Relaxed structures: WAs2

A uniaxial stress strained WAs2 along [010]. Positive strain is tensile. The atoms and the rest of the lattice relaxed, so that the only stress is the imposed one.

WAs2 (C2/m), +1% uniaxial strain along [010], relaxed in r2SCAN (our DFT code):
{"group": "C2/m", "cell": {"a": 9.06, "b": 3.382, "c": 7.695, "beta": 119.46}, "sites": [["As", "4i", 0.096, 0.5, 0.8926], ["As", "4i", 0.1457, 0, 0.5324], ["W", "4i", 0.1527, 0, 0.2011]]}

WAs2 (C2/m), +1% uniaxial strain along [010], relaxed in PBEsol (our DFT code):
{"group": "C2/m", "cell": {"a": 9.043, "b": 3.333, "c": 7.648, "beta": 119.21}, "sites": [["As", "4i", 0.0971, 0.5, 0.8909], ["As", "4i", 0.1459, 0, 0.5328], ["W", "4i", 0.152, 0, 0.2002]]}

WAs2 (C2/m), +1% uniaxial strain along [010], relaxed in OFR2 (VASP):
{"group": "C2/m", "cell": {"a": 9.055, "b": 3.369, "c": 7.659, "beta": 119.38}, "sites": [["As", "4i", 0.0962, 0.5, 0.8915], ["As", "4i", 0.1459, 0, 0.5331], ["W", "4i", 0.1524, 0, 0.2005]]}

WAs2 (C2/m), +1% uniaxial strain along [010], relaxed in HSE06 (our DFT code):
{"group": "C2/m", "cell": {"a": 9.012, "b": 3.337, "c": 7.705, "beta": 119.65}, "sites": [["As", "4i", 0.0958, 0.5, 0.8912], ["As", "4i", 0.144, 0, 0.53], ["W", "4i", 0.1539, 0, 0.2024]]}

WAs2 (C2/m), +2% uniaxial strain along [010], relaxed in r2SCAN (our DFT code):
{"group": "C2/m", "cell": {"a": 9.048, "b": 3.416, "c": 7.672, "beta": 119.5}, "sites": [["As", "4i", 0.0957, 0.5, 0.8924], ["As", "4i", 0.1462, 0, 0.5331], ["W", "4i", 0.1526, 0, 0.2005]]}

WAs2 (C2/m), +2% uniaxial strain along [010], relaxed in PBEsol (our DFT code):
{"group": "C2/m", "cell": {"a": 9.03, "b": 3.366, "c": 7.629, "beta": 119.26}, "sites": [["As", "4i", 0.0968, 0.5, 0.8907], ["As", "4i", 0.1464, 0, 0.5334], ["W", "4i", 0.152, 0, 0.1998]]}

WAs2 (C2/m), +2% uniaxial strain along [010], relaxed in OFR2 (VASP):
{"group": "C2/m", "cell": {"a": 9.043, "b": 3.403, "c": 7.636, "beta": 119.42}, "sites": [["As", "4i", 0.0959, 0.5, 0.8913], ["As", "4i", 0.1464, 0, 0.5337], ["W", "4i", 0.1523, 0, 0.1999]]}

WAs2 (C2/m), +2% uniaxial strain along [010], relaxed in HSE06 (our DFT code):
{"group": "C2/m", "cell": {"a": 9.0, "b": 3.37, "c": 7.683, "beta": 119.66}, "sites": [["As", "4i", 0.0955, 0.5, 0.8909], ["As", "4i", 0.1446, 0, 0.5308], ["W", "4i", 0.1538, 0, 0.202]]}

WAs2 (C2/m), +3% uniaxial strain along [010], relaxed in r2SCAN (our DFT code):
{"group": "C2/m", "cell": {"a": 9.038, "b": 3.449, "c": 7.646, "beta": 119.53}, "sites": [["As", "4i", 0.0954, 0.5, 0.8922], ["As", "4i", 0.1467, 0, 0.5337], ["W", "4i", 0.1524, 0, 0.1998]]}

WAs2 (C2/m), +3% uniaxial strain along [010], relaxed in PBEsol (our DFT code):
{"group": "C2/m", "cell": {"a": 9.018, "b": 3.399, "c": 7.608, "beta": 119.32}, "sites": [["As", "4i", 0.0964, 0.5, 0.8906], ["As", "4i", 0.1468, 0, 0.5339], ["W", "4i", 0.1519, 0, 0.1993]]}

WAs2 (C2/m), +3% uniaxial strain along [010], relaxed in OFR2 (VASP):
{"group": "C2/m", "cell": {"a": 9.032, "b": 3.436, "c": 7.612, "beta": 119.47}, "sites": [["As", "4i", 0.0956, 0.5, 0.8911], ["As", "4i", 0.1469, 0, 0.5343], ["W", "4i", 0.1522, 0, 0.1993]]}

WAs2 (C2/m), +3% uniaxial strain along [010], relaxed in HSE06 (our DFT code):
{"group": "C2/m", "cell": {"a": 8.986, "b": 3.403, "c": 7.662, "beta": 119.69}, "sites": [["As", "4i", 0.0951, 0.5, 0.8905], ["As", "4i", 0.1453, 0, 0.5316], ["W", "4i", 0.1536, 0, 0.2016]]}

WAs2 (C2/m), +3% uniaxial strain along [010], other dimensions held, relaxed in r2SCAN (our DFT code):
{"group": "C2/m", "cell": {"a": 9.072, "b": 3.449, "c": 7.714, "beta": 119.42}, "sites": [["As", "4i", 0.0953, 0.5, 0.8927], ["As", "4i", 0.147, 0, 0.5337], ["W", "4i", 0.1522, 0, 0.2003]]}

WAs2 (C2/m), +3% uniaxial strain along [010], other dimensions held, relaxed in PBEsol (our DFT code):
{"group": "C2/m", "cell": {"a": 9.057, "b": 3.399, "c": 7.666, "beta": 119.16}, "sites": [["As", "4i", 0.0965, 0.5, 0.8913], ["As", "4i", 0.1472, 0, 0.5341], ["W", "4i", 0.1516, 0, 0.1996]]}

WAs2 (C2/m), +3% uniaxial strain along [010], other dimensions held, relaxed in OFR2 (VASP):
{"group": "C2/m", "cell": {"a": 9.067, "b": 3.436, "c": 7.679, "beta": 119.32}, "sites": [["As", "4i", 0.0955, 0.5, 0.8917], ["As", "4i", 0.1472, 0, 0.5344], ["W", "4i", 0.1519, 0, 0.1997]]}

WAs2 (C2/m), +3% uniaxial strain along [010], other dimensions held, relaxed in HSE06 (our DFT code):
{"group": "C2/m", "cell": {"a": 9.021, "b": 3.403, "c": 7.729, "beta": 119.65}, "sites": [["As", "4i", 0.0951, 0.5, 0.8912], ["As", "4i", 0.1454, 0, 0.5314], ["W", "4i", 0.1535, 0, 0.202]]}
